Trigonal TaW2Fe9 from first principles

The starting structure is that of TaCo3 (R-3m), with Co replaced by Fe, and the Ta on one of its sites replaced by W.

Method
VASP relaxed the atoms and the lattice in PBE, with PBE PAW potentials (Fe_pv, Ta_pv, W_sv), a 520 eV cutoff, Gaussian smearing of 0.1 eV and 6×6×6 k-points along the computed cell's own vectors. The spins are collinear and spin–orbit coupling is left out, so no moment has an orbital part. An atom's moment is the part within a sphere round it, so the atoms' moments needn't add up to the cell's. In a test, such moments on V to Ni lay typically 0.2 to 0.4 μB from measured ordered moments. In a test, a search of spin orders like the one below ended with antiparallel spins for three in four known antiferromagnets, and with parallel ones for seven in eight ferromagnets.

Computing times, on virtual CPUs of a shared Intel Xeon server
Method | k-points | Work | Runs | Total CPU time
PBE (VASP) | 6×6×6 | 1 cell of 12 atoms, relaxed | 7 | 65 h
A total includes any relaxation, mostly from another method's geometry, and further runs for band edges, spin states, other properties or references, whose cells and meshes can differ.

The PBE formation energy is against the pure elements, each relaxed by the same method, and has no fitted corrections. In a test on known compounds, such values lay typically 0.05 eV per atom from measured enthalpies, and over 0.18 in one case of ten.

Structure
The crystal is trigonal (R-3m). Its 12-atom cell in JSON:
{"lattice_angstrom": [[-2.5712, 4.4535, 0.0], [2.5712, 4.4535, 0.0], [2.5712, -1.4845, -6.2564]], "species": ["Fe", "Fe", "Fe", "Fe", "Fe", "Fe", "Fe", "Fe", "Fe", "Ta", "W", "W"], "fractional": [[0.5, 0.5, 0.0], [0.5, 0.0, 0.0], [0.0, 0.5, 0.0], [0.5718, 0.7141, 0.3363], [0.0504, 0.7141, 0.3363], [0.0504, 0.2355, 0.3363], [0.9496, 0.7645, 0.6637], [0.4282, 0.2859, 0.6637], [0.9496, 0.2859, 0.6637], [0.0, 0.0, 0.0], [0.5591, 0.2205, 0.3386], [0.4409, 0.7795, 0.6614]]}

Spin moments in μB, in the same order of atoms:
PBE: 0.97 0.97 0.97 0.60 0.60 0.60 0.60 0.60 0.60 −0.19 −0.24 −0.24

Results
Net spin moment of the 12-atom cell: PBE gives 5.73 μB
Formation energy: PBE gives 0.038 eV/atom
Volume: PBE gives 11.94 Å³ per atom

In PBE the state given has parallel spins, and no gap or one of under 0.1 eV. Its spins started with sizes of 3 μB on Fe. The crystal was first relaxed from a start with parallel spins, and one other pattern of signs was then tried at that geometry. The first state is the one given. The other had antiparallel spins that cancel, and lay 8 meV per atom of Fe above it. So small a difference leaves the true order open. The relaxation kept the symmetry of the atoms and their starting spins. Any distortions of under 0.02 Å were then averaged out.

As the formation energy is positive, the crystal is unstable against its elements in this method.